Al5Sb3Bi2 (R3m)

Al5Sb3Bi2 was derived from In5Sb3Bi2 (R3m; itself made from InSb by substitution) by replacing In by Al.

How was it computed?
The geometry is from PBE (VASP, 450 eV cutoff) under symmetry constraints. Values from the machine-learned potential PET-OMat-S follow a separate relaxation.

Computing times, on virtual CPUs of a shared server
Method | k-points | One run
PBE (VASP) | 8×8×8 | 3.3 min on 4 CPUs
PET-OMat-S | n/a | under 1 s on 1 CPU
One run is the wall time to compute the 10-atom cell from scratch, at fixed geometry with those k-points, plus any analysis of its bands, orbitals and charges, which differs between methods.

Spin-orbit coupling is left out of the properties listed below, though the crystal holds Bi.

Where are the atoms?
The crystal is trigonal (R3m). Its primitive cell in fractional coordinates:
a, b, c = 4.461, 4.461, 18.401 Å; α, β, γ = 96.96°, 96.96°, 60°
Al 0.0018 0.0018 0.0055
Al 0.6 0.6 0.7999
Al 0.1982 0.1982 0.5945
Al 0.7994 0.7994 0.3982
Al 0.4006 0.4006 0.2018
Sb 0.1487 0.1487 0.4462
Sb 0.7499 0.7499 0.2498
Sb 0.3511 0.3511 0.0534
Bi 0.951 0.951 0.853
Bi 0.5492 0.5492 0.6476

What is known of its stability?
At 0 K, PET-OMat-S finds no imaginary vibration in a supercell of 40 atoms.

What does the calculation predict?
Band gap (eV): PBE gives 0.33
Formation energy (eV/atom): PBE gives −0.071, PET-OMat-S gives −0.041
Volume per atom (Å³): PBE gives 31.40, PET-OMat-S gives 31.50
Bulk modulus (GPa): PET-OMat-S gives 44
Harmonic-mean electron mass (m_e): PBE gives 0.026
Harmonic-mean hole mass (m_e): PBE gives 0.07

In PBE the gap is direct; the valence edge is mainly Bi p; the conduction edge is mainly Al s, Bi s and Sb s.